Computed properties of WSn3S6Se2 (Pm)

The starting structure is that of SnS2 (P6_3mc), with 1/4 of the Sn replaced by W and 1/4 of the S replaced by Se in one ordered arrangement.

How was it computed?
VASP relaxed the cell in rev-vdW-DF2, with PBE PAW potentials (S, Se, Sn_d, W_sv), a 450 eV cutoff, Gaussian smearing of 0.1 eV.

Computing times, on virtual CPUs of a shared Intel Xeon server
Method | k-points | One run
rev-vdW-DF2 (VASP) | 5×9×3 | 2.1 min on 8 CPUs
r2SCAN+rVV10 (VASP) | 5×9×3 | 5.2 min on 4 CPUs
MGGAC (VASP) | 5×9×3 | 2.7 min on 4 CPUs
HSE06 (VASP) | 3×5×2 | 8.3 min on 16 CPUs
One run is the wall time to compute the 12-atom cell from scratch, at fixed geometry with those k-points, plus any analysis of its bands, orbitals and charges, which differs between methods.

A machine-learned potential finds that this structure, once disturbed, distorts and gains at least 21 meV per atom. The formation energy's elemental references include the S8 molecule. The density of states is a broadened average over interpolated bands, and can be 20% or more from the value at the Fermi level itself.

What does the calculation predict?
Property | rev-vdW-DF2
Formation energy (eV/atom) | −0.462
Volume per atom (Å³) | 23.16
Density of states within 0.4 eV of E_F (states/eV per atom) | 0.21

It has no band gap in rev-vdW-DF2, and the states at the Fermi level are mainly W d and S p.

Where are the atoms?
The crystal is monoclinic (Pm). Its primitive cell in extended XYZ format, in Å:
12
Lattice="6.5649 0 0.0429 0 3.6278 0 0.0837 0 11.6704" pbc="T T T"
S 4.504 0 2.934
S 5.532 1.814 8.857
S 6.504 0 0.153
S 0.919 1.814 2.917
S 3.222 1.814 0.126
S 3.633 1.814 5.738
Se 6.458 0 5.836
Se 2.248 0 8.665
Sn 4.427 0 10.319
Sn 2.29 0 4.487
Sn 1.119 1.814 10.301
W 5.559 1.814 4.156